Computed properties of Al2Ga2PBi2Sb (C2)

Al2Ga2PBi2Sb was derived from In4PAs2Sb (I-42m; itself made from In2PAs by substitution) by replacing In by Ga, then replacing As by Bi, then replacing 50% of the Ga by Al in an ordered pattern.

How was it computed?
The geometry is from PBEsol (VASP, 450 eV cutoff) under symmetry constraints. Single-point runs followed with the hybrid HSE06 (VASP) and LAK (VASP). Values from the machine-learned potential PET-MAD-S 1.6 follow a separate relaxation.

Computing times, on virtual CPUs of a shared server
Method | k-points | One run
PBEsol (VASP) | 6×6×6 | 3.7 min on 2 CPUs
LAK (VASP) | 6×6×6 | 8.4 min on 2 CPUs
HSE06 (VASP) | 3×3×3 | 5.9 min on 8 CPUs
PET-MAD-S 1.6 | n/a | under 1 s on 1 CPU
One run is the wall time to compute the 8-atom cell from scratch, at fixed geometry with those k-points, plus any analysis of its bands, orbitals and charges, which differs between methods.

Spin-orbit coupling is left out of the properties listed below, though the crystal holds Bi. The formation energy's elemental references include orthorhombic P.

Where are the atoms?
data_Al2Ga2PBi2Sb
_symmetry_space_group_name_H-M 'C2'
_symmetry_Int_Tables_number 5
_cell_length_a 13.558
_cell_length_b 6.051
_cell_length_c 6.046
_cell_angle_alpha 90
_cell_angle_beta 116.49
_cell_angle_gamma 90
loop_
_atom_site_label
_atom_site_fract_x
_atom_site_fract_y
_atom_site_fract_z
P1 0 0.5035 0
Bi1 0.2501 0.4999 0.7482
Ga1 0.3838 0.2297 0.1139
Al1 0.1128 0.2708 0.3418
Sb1 0 0.9957 0.5

What does the calculation predict?
Band gap (eV): PBEsol gives 0.00, HSE06 gives 0.70, LAK gives 0.59
Formation energy (eV/atom): PBEsol gives −0.062, PET-MAD-S 1.6 gives −0.164
Volume per atom (Å³): PBEsol gives 27.75, PET-MAD-S 1.6 gives 28.03
Bulk modulus (GPa): PET-MAD-S 1.6 gives 52

It has no band gap in PBEsol.

What is known of its stability?
At 0 K, PET-MAD-S 1.6 finds no imaginary vibration in a supercell of 64 atoms. Its PBEsol energy of mixing from Ga4PBi2Sb and Al4PBi2Sb in the I-42m structure is +4 meV/atom.